Relaxed structures: ZrTi2MoZn2

A uniaxial stress strained ZrTi2MoZn2 along [001]. Positive strain is tensile. Indices refer to the conventional cell of the ordered crystal (Cmmm). The atoms and the rest of the lattice relaxed, so that the only stress is the imposed one.

ZrTi2MoZn2 (Cmmm), relaxed in HSE12s:
{"group": "Cmmm", "cell": {"a": 4.551, "b": 13.512, "c": 3.266}, "sites": [["Mo", "2c", 0, 0.5, 0.5], ["Ti", "4i", 0, 0.3431, 0], ["Zn", "4j", 0, 0.1758, 0.5], ["Zr", "2a", 0, 0, 0]]}

ZrTi2MoZn2 (Cmmm), -3% uniaxial strain along [001], relaxed in r2SCAN:
{"group": "Cmmm", "cell": {"a": 4.561, "b": 13.56, "c": 3.198}, "sites": [["Mo", "2c", 0, 0.5, 0.5], ["Ti", "4i", 0, 0.3414, 0], ["Zn", "4j", 0, 0.1761, 0.5], ["Zr", "2a", 0, 0, 0]]}

ZrTi2MoZn2 (Cmmm), -3% uniaxial strain along [001], relaxed in PBEsol:
{"group": "Cmmm", "cell": {"a": 4.53, "b": 13.442, "c": 3.166}, "sites": [["Mo", "2c", 0, 0.5, 0.5], ["Ti", "4i", 0, 0.342, 0], ["Zn", "4j", 0, 0.1769, 0.5], ["Zr", "2a", 0, 0, 0]]}

ZrTi2MoZn2 (Cmmm), -3% uniaxial strain along [001], relaxed in r2SCAN+SOC:
{"group": "Cmmm", "cell": {"a": 4.561, "b": 13.559, "c": 3.199}, "sites": [["Mo", "2c", 0, 0.5, 0.5], ["Ti", "4i", 0, 0.3414, 0], ["Zn", "4j", 0, 0.1761, 0.5], ["Zr", "2a", 0, 0, 0]]}

ZrTi2MoZn2 (Cmmm), -3% uniaxial strain along [001], relaxed in HSE06:
{"group": "Cmmm", "cell": {"a": 4.602, "b": 13.642, "c": 3.165}, "sites": [["Mo", "2c", 0, 0.5, 0.5], ["Ti", "4i", 0, 0.3444, 0], ["Zn", "4j", 0, 0.1771, 0.5], ["Zr", "2a", 0, 0, 0]]}

ZrTi2MoZn2 (Cmmm), -3% uniaxial strain along [001], relaxed in HSE12s:
{"group": "Cmmm", "cell": {"a": 4.612, "b": 13.65, "c": 3.167}, "sites": [["Mo", "2c", 0, 0.5, 0.5], ["Ti", "4i", 0, 0.3448, 0], ["Zn", "4j", 0, 0.1769, 0.5], ["Zr", "2a", 0, 0, 0]]}

ZrTi2MoZn2 (Cmmm), -1.5% uniaxial strain along [001], relaxed in r2SCAN:
{"group": "Cmmm", "cell": {"a": 4.532, "b": 13.471, "c": 3.248}, "sites": [["Mo", "2c", 0, 0.5, 0.5], ["Ti", "4i", 0, 0.3406, 0], ["Zn", "4j", 0, 0.1757, 0.5], ["Zr", "2a", 0, 0, 0]]}

ZrTi2MoZn2 (Cmmm), -1.5% uniaxial strain along [001], relaxed in PBEsol:
{"group": "Cmmm", "cell": {"a": 4.501, "b": 13.348, "c": 3.215}, "sites": [["Mo", "2c", 0, 0.5, 0.5], ["Ti", "4i", 0, 0.3411, 0], ["Zn", "4j", 0, 0.1764, 0.5], ["Zr", "2a", 0, 0, 0]]}

ZrTi2MoZn2 (Cmmm), -1.5% uniaxial strain along [001], relaxed in r2SCAN+SOC:
{"group": "Cmmm", "cell": {"a": 4.533, "b": 13.47, "c": 3.248}, "sites": [["Mo", "2c", 0, 0.5, 0.5], ["Ti", "4i", 0, 0.3405, 0], ["Zn", "4j", 0, 0.1756, 0.5], ["Zr", "2a", 0, 0, 0]]}

ZrTi2MoZn2 (Cmmm), -1.5% uniaxial strain along [001], relaxed in HSE06:
{"group": "Cmmm", "cell": {"a": 4.569, "b": 13.579, "c": 3.214}, "sites": [["Mo", "2c", 0, 0.5, 0.5], ["Ti", "4i", 0, 0.3436, 0], ["Zn", "4j", 0, 0.1766, 0.5], ["Zr", "2a", 0, 0, 0]]}

ZrTi2MoZn2 (Cmmm), -1.5% uniaxial strain along [001], relaxed in HSE12s:
{"group": "Cmmm", "cell": {"a": 4.579, "b": 13.584, "c": 3.216}, "sites": [["Mo", "2c", 0, 0.5, 0.5], ["Ti", "4i", 0, 0.3439, 0], ["Zn", "4j", 0, 0.1765, 0.5], ["Zr", "2a", 0, 0, 0]]}

ZrTi2MoZn2 (Cmmm), +1.5% uniaxial strain along [001], relaxed in r2SCAN:
{"group": "Cmmm", "cell": {"a": 4.478, "b": 13.295, "c": 3.347}, "sites": [["Mo", "2c", 0, 0.5, 0.5], ["Ti", "4i", 0, 0.3389, 0], ["Zn", "4j", 0, 0.1748, 0.5], ["Zr", "2a", 0, 0, 0]]}

ZrTi2MoZn2 (Cmmm), +1.5% uniaxial strain along [001], relaxed in PBEsol:
{"group": "Cmmm", "cell": {"a": 4.443, "b": 13.181, "c": 3.313}, "sites": [["Mo", "2c", 0, 0.5, 0.5], ["Ti", "4i", 0, 0.3394, 0], ["Zn", "4j", 0, 0.1755, 0.5], ["Zr", "2a", 0, 0, 0]]}

ZrTi2MoZn2 (Cmmm), +1.5% uniaxial strain along [001], relaxed in r2SCAN+SOC:
{"group": "Cmmm", "cell": {"a": 4.479, "b": 13.294, "c": 3.347}, "sites": [["Mo", "2c", 0, 0.5, 0.5], ["Ti", "4i", 0, 0.3388, 0], ["Zn", "4j", 0, 0.1747, 0.5], ["Zr", "2a", 0, 0, 0]]}

ZrTi2MoZn2 (Cmmm), +1.5% uniaxial strain along [001], relaxed in HSE06:
{"group": "Cmmm", "cell": {"a": 4.516, "b": 13.414, "c": 3.312}, "sites": [["Mo", "2c", 0, 0.5, 0.5], ["Ti", "4i", 0, 0.3418, 0], ["Zn", "4j", 0, 0.1753, 0.5], ["Zr", "2a", 0, 0, 0]]}

ZrTi2MoZn2 (Cmmm), +1.5% uniaxial strain along [001], relaxed in HSE12s:
{"group": "Cmmm", "cell": {"a": 4.526, "b": 13.42, "c": 3.314}, "sites": [["Mo", "2c", 0, 0.5, 0.5], ["Ti", "4i", 0, 0.3421, 0], ["Zn", "4j", 0, 0.1752, 0.5], ["Zr", "2a", 0, 0, 0]]}

ZrTi2MoZn2 (Cmmm), +3% uniaxial strain along [001], relaxed in r2SCAN:
{"group": "Cmmm", "cell": {"a": 4.449, "b": 13.211, "c": 3.396}, "sites": [["Mo", "2c", 0, 0.5, 0.5], ["Ti", "4i", 0, 0.3381, 0], ["Zn", "4j", 0, 0.1744, 0.5], ["Zr", "2a", 0, 0, 0]]}

ZrTi2MoZn2 (Cmmm), +3% uniaxial strain along [001], relaxed in PBEsol:
{"group": "Cmmm", "cell": {"a": 4.413, "b": 13.093, "c": 3.362}, "sites": [["Mo", "2c", 0, 0.5, 0.5], ["Ti", "4i", 0, 0.3385, 0], ["Zn", "4j", 0, 0.175, 0.5], ["Zr", "2a", 0, 0, 0]]}

ZrTi2MoZn2 (Cmmm), +3% uniaxial strain along [001], relaxed in r2SCAN+SOC:
{"group": "Cmmm", "cell": {"a": 4.45, "b": 13.21, "c": 3.396}, "sites": [["Mo", "2c", 0, 0.5, 0.5], ["Ti", "4i", 0, 0.3381, 0], ["Zn", "4j", 0, 0.1744, 0.5], ["Zr", "2a", 0, 0, 0]]}

ZrTi2MoZn2 (Cmmm), +3% uniaxial strain along [001], relaxed in HSE06:
{"group": "Cmmm", "cell": {"a": 4.484, "b": 13.332, "c": 3.361}, "sites": [["Mo", "2c", 0, 0.5, 0.5], ["Ti", "4i", 0, 0.3411, 0], ["Zn", "4j", 0, 0.1748, 0.5], ["Zr", "2a", 0, 0, 0]]}

ZrTi2MoZn2 (Cmmm), +3% uniaxial strain along [001], relaxed in HSE12s:
{"group": "Cmmm", "cell": {"a": 4.495, "b": 13.338, "c": 3.363}, "sites": [["Mo", "2c", 0, 0.5, 0.5], ["Ti", "4i", 0, 0.3414, 0], ["Zn", "4j", 0, 0.1746, 0.5], ["Zr", "2a", 0, 0, 0]]}

ZrTi2MoZn2 (Cmmm), +3% uniaxial strain along [001], other dimensions held, relaxed in r2SCAN:
{"group": "Cmmm", "cell": {"a": 4.506, "b": 13.379, "c": 3.396}, "sites": [["Mo", "2c", 0, 0.5, 0.5], ["Ti", "4i", 0, 0.3393, 0], ["Zn", "4j", 0, 0.1745, 0.5], ["Zr", "2a", 0, 0, 0]]}

ZrTi2MoZn2 (Cmmm), +3% uniaxial strain along [001], other dimensions held, relaxed in PBEsol:
{"group": "Cmmm", "cell": {"a": 4.473, "b": 13.262, "c": 3.362}, "sites": [["Mo", "2c", 0, 0.5, 0.5], ["Ti", "4i", 0, 0.3398, 0], ["Zn", "4j", 0, 0.1752, 0.5], ["Zr", "2a", 0, 0, 0]]}

ZrTi2MoZn2 (Cmmm), +3% uniaxial strain along [001], other dimensions held, relaxed in r2SCAN+SOC:
{"group": "Cmmm", "cell": {"a": 4.506, "b": 13.378, "c": 3.396}, "sites": [["Mo", "2c", 0, 0.5, 0.5], ["Ti", "4i", 0, 0.3392, 0], ["Zn", "4j", 0, 0.1744, 0.5], ["Zr", "2a", 0, 0, 0]]}

ZrTi2MoZn2 (Cmmm), +3% uniaxial strain along [001], other dimensions held, relaxed in HSE06:
{"group": "Cmmm", "cell": {"a": 4.541, "b": 13.51, "c": 3.361}, "sites": [["Mo", "2c", 0, 0.5, 0.5], ["Ti", "4i", 0, 0.3425, 0], ["Zn", "4j", 0, 0.1749, 0.5], ["Zr", "2a", 0, 0, 0]]}

ZrTi2MoZn2 (Cmmm), +3% uniaxial strain along [001], other dimensions held, relaxed in HSE12s:
{"group": "Cmmm", "cell": {"a": 4.551, "b": 13.515, "c": 3.363}, "sites": [["Mo", "2c", 0, 0.5, 0.5], ["Ti", "4i", 0, 0.3429, 0], ["Zn", "4j", 0, 0.1748, 0.5], ["Zr", "2a", 0, 0, 0]]}
